Computed properties of NbCu (P4/mmm)

NbCu was modelled from WAg (Cmmm; itself made from W by substitution) by replacing W by Ta, then replacing Ag by Cu, then replacing Ta by Nb.

How was it computed?
The geometry is from PBE (GPAW, 550 eV cutoff) under symmetry constraints. Values from the machine-learned potential PET-OMAD-S, r2SCAN (GPAW) and PBEsol (VASP) follow a separate relaxation.

Computing times, on virtual CPUs of a shared server
Method | k-points | One run
PBE (GPAW) | 14×14×10 | 42 s on 2 CPUs
PBEsol (VASP) | 14×14×10 | not given
r2SCAN (GPAW) | 14×14×10 | 2 min on 2 CPUs
PET-OMAD-S | n/a | under 1 s on 1 CPU
One run is the wall time to compute the 2-atom cell from scratch, at fixed geometry with those k-points, plus any analysis of its bands, orbitals and charges, which differs between methods.

The density of states is a broadened average over interpolated bands, and can be 20% or more from the value at the Fermi level itself. The Fermi velocity is from interpolated bands, which at times puts it 10 to 20% too low.

Where are the atoms?
The crystal is tetragonal, P4/mmm (No. 123), with a = 2.760 Å, c = 3.955 Å. Its sites are Cu 1a (0, 0, 0); Nb 1d (1/2, 1/2, 1/2).

What is known of its stability?
At 0 K, PBE finds no imaginary vibration at the zone centre. In PBE it is unstable against its elements.

What does the calculation predict?
Property | Method and value
Formation energy (eV/atom) | PBE gives 0.077, PET-OMAD-S gives 0.076, PBEsol gives 0.090
Volume per atom (Å³) | PBE gives 15.07, PET-OMAD-S gives 14.51, r2SCAN gives 14.83, PBEsol gives 14.64
Bulk modulus (GPa) | PBE gives 162, PET-OMAD-S gives 165, r2SCAN gives 173, PBEsol gives 182
Density of states at E_F (states/eV per atom) | PBE gives 0.87, r2SCAN gives 0.80, PBEsol gives 0.84
Shear modulus (GPa) | PBE gives 53, PET-OMAD-S gives 54, r2SCAN gives 54, PBEsol gives 58
Debye temperature from elasticity (K) | PBE gives 338, PET-OMAD-S gives 336, r2SCAN gives 340, PBEsol gives 351
Highest phonon at Γ (cm⁻¹) | PBE gives 227, PET-OMAD-S gives 235, PBEsol gives 237
Mean Fermi velocity (10⁵ m/s) | PBE gives 5.3, r2SCAN gives 5.5, PBEsol gives 5.4

It has no band gap in PBE, and the states at the Fermi level are mainly Nb d and Cu d.